Relaxed structures: InAlPAs

Films of InAlPAs with (11-20) faces were cut to different thicknesses. Each has the bulk's composition, and bare surfaces. Indices refer to the conventional cell of the ordered crystal (R3m). The in-plane lattice was held at the bulk's, and all atoms relaxed.

The (11-20) surface of InAlPAs (R3m), 4.1 Å film, relaxed in PBEsol (VASP):
8
Lattice="7.0654 0.0022 0 -2.3682 6.6741 0 0 0 15.0439" pbc="T T F"
P 5.609 0.904 6.245
As 1.074 4.364 6.278
In -1.029 3.162 7.248
Al 1.382 6.59 7.244
Al 2.566 3.253 7.8
In -2.214 6.499 7.796
As 2.258 1.027 8.766
P 4.425 4.241 8.799

The (11-20) surface of InAlPAs (R3m), 6.1 Å film, relaxed in PBEsol (VASP):
12
Lattice="7.0654 0.0022 0 -2.3682 6.6741 0 0 0 17.0878" pbc="T T F"
P 5.796 0.765 6.245
As 1.293 4.216 6.3
In -1.049 3.194 6.823
Al 1.386 6.57 6.935
In 6.813 0.105 8.544
As 2.257 1.02 8.544
Al 2.17 3.541 8.544
P 4.449 4.232 8.544
Al 1.386 6.57 10.153
In -1.049 3.194 10.264
P 5.796 0.765 10.843
As 1.293 4.216 10.787

The (11-20) surface of InAlPAs (R3m), 8.2 Å film, relaxed in PBEsol (VASP):
16
Lattice="7.0654 0.0022 0 -2.3682 6.6741 0 0 0 19.1317" pbc="T T F"
P 5.79 0.77 6.207
As 1.286 4.217 6.298
In -1.002 3.148 6.961
Al 1.445 6.539 7.038
In 6.916 0.049 8.379
Al 2.252 3.469 8.438
As 2.318 0.978 8.608
P 4.499 4.199 8.618
P 5.683 0.862 10.514
As 1.134 4.315 10.524
Al 3.436 0.132 10.694
In 5.732 3.386 10.753
Al 2.629 3.201 12.094
In -2.186 6.485 12.17
As 2.47 0.88 12.834
P 4.606 4.107 12.924
